Computed properties of Mg2Sn3O5 (C2/m)

Mg2Sn3O5 was derived from Mg2Zn3O5 (C2/m; itself made from ZnO by substitution) by replacing Zn by Sn.

How was it computed?
Structure relaxed by PBE in the program VASP. Relaxed separately: the machine-learned potential SevenNet-l3i5.

Computing times, on virtual CPUs of a shared server
Method | k-points | One run
PBE (VASP) | 9×9×7 | 2.5 min on 16 CPUs
SevenNet-l3i5 | n/a | under 1 s on 1 CPU
One run is the wall time to compute the 10-atom cell from scratch, at fixed geometry with those k-points, plus any analysis of its bands, orbitals and charges, which differs between methods.

An atom moved by 0.9 Å as the cell relaxed, so its bonds may not be those that it was built with. The cell's proportions changed by 50% as it relaxed. A machine-learned potential finds that this structure, once disturbed, distorts and gains at least 109 meV per atom.

What does the calculation predict?
Property | Method and value
Formation energy (eV/atom) | PBE gives −1.589, SevenNet-l3i5 gives −1.586
Volume per atom (Å³) | PBE gives 15.19, SevenNet-l3i5 gives 14.56

It has no band gap in PBE.

What is known of its stability?
At 0 K, SevenNet-l3i5 finds it unstable, with imaginary vibration at the zone centre (down to 160i cm⁻¹).

Where are the atoms?
The crystal is monoclinic (C2/m). Its primitive cell in JSON:
{"lattice_angstrom": [[-2.3147, 6.9146, 0.4557], [2.3147, 6.9146, 0.4557], [0.0, -7.3502, -5.2285]], "species": ["O", "O", "O", "O", "O", "Mg", "Mg", "Sn", "Sn", "Sn"], "fractional": [[0.0, 0.0, 0.0], [0.8549, 0.8549, 0.4181], [0.6627, 0.6627, 0.8003], [0.3373, 0.3373, 0.1997], [0.1451, 0.1451, 0.5819], [0.135, 0.135, 0.7901], [0.865, 0.865, 0.2099], [0.331, 0.331, 0.4342], [0.669, 0.669, 0.5658], [0.5, 0.5, 0.0]]}